Relaxed structures: In7P5As2

The amount of Sn in In7P5As2 was varied, by putting it in place of one P atom (site 5 of 5) in cells of 42 and 14 atoms. In each cell the atoms and the lattice relaxed.

In7P5As2 (R3m), relaxed in PBE (VASP):
{"group": "R3m", "cell": {"a": 4.261, "c": 73.034}, "sites": [["As", "3a", 0, 0, 0.2492], ["As", "3a", 0, 0, 0.9654], ["In", "3a", 0, 0, 0.002], ["In", "3a", 0, 0, 0.1425], ["In", "3a", 0, 0, 0.2857], ["In", "3a", 0, 0, 0.429], ["In", "3a", 0, 0, 0.5694], ["In", "3a", 0, 0, 0.7155], ["In", "3a", 0, 0, 0.8559], ["P", "3a", 0, 0, 0.1071], ["P", "3a", 0, 0, 0.3936], ["P", "3a", 0, 0, 0.5341], ["P", "3a", 0, 0, 0.6801], ["P", "3a", 0, 0, 0.8206]]}

Sn substituting for P (site 5 of 5) in In7P5As2 (R3m), 6.67% Sn, spin-polarized, relaxed in PBE (VASP):
42
Lattice="-6.4235 -3.7086 0.0064 -0.0005 -7.4165 0.0032 2.1228 1.2256 24.4692" pbc="T T T"
In -4.153 -7.491 0.088
In 0 -7.267 0.085
In -2.275 -3.786 0.093
P -4.283 -9.887 1.004
P -2.14 -6.181 1.001
Sn 0.003 -2.47 0.962
In -4.289 -9.891 3.62
In -2.147 -6.184 3.617
In -0.012 -2.479 3.744
P -2.17 -8.643 4.503
P -0.006 -4.973 4.5
P -4.269 -4.937 4.496
In -2.167 -8.647 7.081
In -0.008 -4.969 7.078
In -4.274 -4.94 7.077
P -4.303 -7.413 7.91
P -2.137 -3.706 7.906
P -0.007 -0.02 7.904
In -4.295 -7.419 10.491
In -2.149 -3.713 10.487
In -0.008 -0.01 10.484
P -4.292 -9.893 11.315
P -2.149 -6.186 11.312
P -0.011 -2.478 11.319
In -4.293 -9.891 13.899
In -2.149 -6.188 13.896
In -0.014 -2.48 13.901
P -2.153 -8.658 14.732
P -0.011 -4.951 14.729
P -4.291 -4.95 14.712
In -4.293 -4.951 17.29
In -0.013 -4.952 17.315
In -2.154 -1.243 17.315
As -0.003 -0.012 18.244
As -4.295 -7.413 18.251
As -2.16 -3.719 18.251
In -4.295 -7.403 20.925
In -2.17 -3.725 20.927
In 0.005 -0.017 20.919
As -4.295 -9.864 21.875
As -2.126 -6.204 21.872
As -0.035 -2.492 21.875

Sn substituting for P (site 5 of 5) in In7P5As2 (R3m), 20% Sn, relaxed in PBE (VASP):
14
Lattice="2.1401 3.7068 0 -2.1401 3.7068 0 0 -2.4712 25.2415" pbc="T T T"
Sn 0 4.942 1.172
In 0 4.942 4.054
P 0 2.471 4.904
In 0 2.471 7.489
P 0 0 8.319
In 0 0 10.9
P 0 4.942 11.73
In 0 4.942 14.31
P 0 2.471 15.142
In 0 2.471 17.72
As 0 0 18.671
In 0 0 21.338
As 0 4.942 22.305
In 0 4.942 24.947

Sn substituting for P (site 5 of 5) in In7P5As2 (R3m), 20% Sn, relaxed in SCAN (VASP):
14
Lattice="2.1097 3.654 0 -2.1097 3.654 0 0 -2.436 24.862" pbc="T T T"
Sn 0 4.872 1.142
In 0 4.872 3.971
P 0 2.436 4.814
In 0 2.436 7.358
P 0 0 8.186
In 0 0 10.731
P 0 4.872 11.555
In 0 4.872 14.098
P 0 2.436 14.927
In 0 2.436 17.47
As 0 0 18.404
In 0 0 21.03
As 0 4.872 21.98
In 0 4.872 24.585
